Relaxed structures: W2Mo3

In W2Mo3, every Mo atom was replaced by Nb or Ru. Each began in the structure of W2Mo3, and the atoms and the lattice relaxed within its symmetry.

W2Mo3 (Fmmm), relaxed in PBE (SIESTA):
{"group": "Fmmm", "cell": {"a": 3.175, "b": 4.492, "c": 22.474}, "sites": [["Mo", "4b", 0, 0, 0.5], ["Mo", "8i", 0, 0, 0.0995], ["W", "8i", 0, 0, 0.3004]]}

W2Nb3 (Fmmm), relaxed in PBE (SIESTA):
{"group": "Fmmm", "cell": {"a": 3.244, "b": 4.594, "c": 23.212}, "sites": [["Nb", "4b", 0, 0, 0.5], ["Nb", "8i", 0, 0, 0.1042], ["W", "8i", 0, 0, 0.2971]]}

W2Ru3 (I4/mmm), relaxed in PBE (SIESTA):
{"group": "I4/mmm", "cell": {"a": 2.738, "c": 19.856}, "sites": [["Ru", "2b", 0, 0, 0.5], ["Ru", "4e", 0, 0, 0.0941], ["W", "4e", 0, 0, 0.3058]]}

W2Ru3 (Fmmm), held on the lattice of W2Mo3, relaxed in PBEsol (VASP):
{"group": "Fmmm", "cell": {"a": 3.14, "b": 4.442, "c": 22.236}, "sites": [["Ru", "4b", 0, 0, 0.5], ["Ru", "8i", 0, 0, 0.0982], ["W", "8i", 0, 0, 0.3026]]}

W2Ru3 (Fmmm), held on the lattice of W2Mo3, relaxed in PBE (SIESTA):
{"group": "Fmmm", "cell": {"a": 3.175, "b": 4.492, "c": 22.475}, "sites": [["Ru", "4b", 0, 0, 0.5], ["Ru", "8i", 0, 0, 0.0988], ["W", "8i", 0, 0, 0.3023]]}
